Relaxed structures: In2GaAlO6

One point defect at a time was put into In2GaAlO6: O vacancy (next to 1 Al); Al-on-In antisite. The perfect cell has 30 atoms. Its lattice was held, and the atoms relaxed.

A neutral Al-on-In antisite in In2GaAlO6 (P-6m2), 30-atom cell, relaxed in PBE (VASP):
{"group": "P31m", "cell": {"a": 5.766, "c": 12.123}, "sites": [["Al", "1a", 0, 0, 0.7449], ["Al", "3c", 0, 0.3283, 0.5045], ["Ga", "3c", 0, 0.6701, 0.9952], ["In", "1a", 0, 0, 0.2545], ["In", "2b", "1/3", "2/3", 0.2548], ["In", "2b", "1/3", "2/3", 0.745], ["O", "1a", 0, 0, 0.0067], ["O", "1a", 0, 0, 0.4958], ["O", "2b", "1/3", "2/3", 0.5093], ["O", "2b", "1/3", "2/3", 0.99], ["O", "3c", 0, 0.3014, 0.6614], ["O", "3c", 0, 0.3365, 0.3467], ["O", "3c", 0, 0.6634, 0.1633], ["O", "3c", 0, 0.6982, 0.8288]]}
